Relaxed structures: TiSi2

Films of TiSi2 with (010) faces were cut to different thicknesses. Each has the bulk's composition, and bare surfaces. The in-plane lattice was held at the bulk's, and all atoms relaxed.

TiSi2 (Immm), relaxed in PBE:
{"group": "Immm", "cell": {"a": 2.965, "b": 3.413, "c": 8.415}, "sites": [["Si", "4i", 0, 0, 0.3294], ["Ti", "2a", 0, 0, 0]]}

The (010) surface of TiSi2 (Immm), 5.1 Å film, relaxed in PBE:
9
Lattice="8.4153 0 0 0 2.9653 0 0 0 16.4136" pbc="T T F"
Si 1.542 1.483 6.537
Ti 4.208 1.483 6.541
Si 6.873 1.483 6.537
Ti 0 0 8.207
Si 2.817 0 8.207
Si 5.598 0 8.207
Si 1.542 1.483 9.876
Ti 4.208 1.483 9.872
Si 6.873 1.483 9.876

The (010) surface of TiSi2 (Immm), 8.5 Å film, relaxed in PBE:
15
Lattice="8.4153 0 0 0 2.9653 0 0 0 19.8271" pbc="T T F"
Si 1.608 1.483 6.462
Si 6.807 1.483 6.462
Ti 4.208 1.483 6.57
Ti 0 0 8.062
Si 2.761 0 8.21
Si 5.654 0 8.21
Si 1.329 1.483 9.914
Ti 4.208 1.483 9.914
Si 7.087 1.483 9.914
Si 2.761 0 11.617
Si 5.654 0 11.617
Ti 0 0 11.765
Ti 4.208 1.483 13.257
Si 1.608 1.483 13.365
Si 6.807 1.483 13.365

The (010) surface of TiSi2 (Immm), 11.9 Å film, relaxed in PBE:
21
Lattice="8.4153 0 0 0 2.9653 0 0 0 23.2407" pbc="T T F"
Si 1.614 1.483 6.459
Ti 4.208 1.483 6.527
Si 6.802 1.483 6.459
Ti 0 0 8.051
Si 2.796 0 8.203
Si 5.619 0 8.203
Si 1.378 1.483 9.87
Ti 4.208 1.483 9.935
Si 7.037 1.483 9.87
Ti 0 0 11.62
Si 2.741 0 11.62
Si 5.675 0 11.62
Ti 4.208 1.483 13.306
Si 1.378 1.483 13.37
Si 7.037 1.483 13.37
Si 2.796 0 15.038
Si 5.619 0 15.038
Ti 0 0 15.19
Ti 4.208 1.483 16.714
Si 1.614 1.483 16.781
Si 6.802 1.483 16.781

The (010) surface of TiSi2 (Immm), 15.4 Å film, relaxed in PBE:
27
Lattice="8.4153 0 0 0 2.9653 0 0 0 26.6543" pbc="T T F"
Si 1.601 1.483 6.468
Ti 4.208 1.483 6.527
Si 6.815 1.483 6.468
Ti 0 0 8.072
Si 2.796 0 8.193
Si 5.62 0 8.193
Si 1.379 1.483 9.879
Ti 4.208 1.483 9.916
Si 7.036 1.483 9.879
Ti 0 0 11.624
Si 2.768 0 11.614
Si 5.647 0 11.614
Si 1.423 1.483 13.327
Ti 4.208 1.483 13.327
Si 6.993 1.483 13.327
Ti 0 0 15.031
Si 2.768 0 15.04
Si 5.647 0 15.04
Ti 4.208 1.483 16.738
Si 1.379 1.483 16.775
Si 7.036 1.483 16.775
Si 2.796 0 18.461
Si 5.62 0 18.461
Ti 0 0 18.582
Ti 4.208 1.483 20.127
Si 1.601 1.483 20.186
Si 6.815 1.483 20.186
